Tetragonal Ni2GeSi from first principles

The starting structure is that of NiSi (Pmmn), with 1/2 of the Si replaced by Ge in one ordered arrangement.

VASP relaxed the cell in PBEsol, with PBE PAW potentials (Si, Ni, Ge_d), a 500 eV cutoff, Gaussian smearing of 0.1 eV. That geometry also served for the hybrid HSE06 (VASP). A copy was also relaxed with the machine-learned potential PET-OMat-S and r2SCAN (VASP).

Computing times, on virtual CPUs of a shared Intel Xeon server
Method | k-points | One run
PBEsol (VASP) | 12×12×4 | 2.8 min on 1 CPU
TASK (VASP) | 12×12×4 | 25 min on 2 CPUs
r2SCAN (VASP) | 12×12×4 | 3.4 min on 8 CPUs
HSE06 (VASP) | 10×10×4 | 31 min on 16 CPUs
PET-OMat-S | n/a | under 1 s on 1 CPU
One run is the wall time to compute the 8-atom cell from scratch, at fixed geometry with those k-points, plus any analysis of its bands, orbitals and charges, which differs between methods. HSE06 (VASP) takes its exact exchange from every second k-point along each axis.

The properties listed below are for a state with no moment on Ni. HSE06 tends to make a metal's bands too wide and its moments too large, so a GGA is often nearer to measurement. The density of states is a broadened average over interpolated bands, and can be 20% or more from the value at the Fermi level itself.

The crystal is tetragonal, P4/nmm (No. 129, origin choice 1), with a = 3.182 Å, c = 9.535 Å. Its sites are Si 2c (1/2, 0, 0.422); Ni 2c (0, 1/2, 0.336), 2c (1/2, 0, 0.181); Ge 2c (0, 1/2, 0.085).

Formation energy (eV/atom): PBEsol gives −0.404, PET-OMat-S gives −0.318, r2SCAN gives −0.275
Volume per atom (Å³): PBEsol gives 12.07, PET-OMat-S gives 12.40, r2SCAN gives 12.15
Bulk modulus (GPa): PET-OMat-S gives 151
Density of states at E_F (states/eV per atom): PBEsol gives 0.30, HSE06 gives 0.22, r2SCAN gives 0.29
Highest phonon at Γ (cm⁻¹): PBEsol gives 422, PET-OMat-S gives 406

It has no band gap in PBEsol. It has none in HSE06 either. With 15×16×5 k-points in place of 12×12×4, PBEsol gives a density of states at E_F of 0.33 states/eV per atom.

At 0 K, PBEsol finds no imaginary vibration at the zone centre.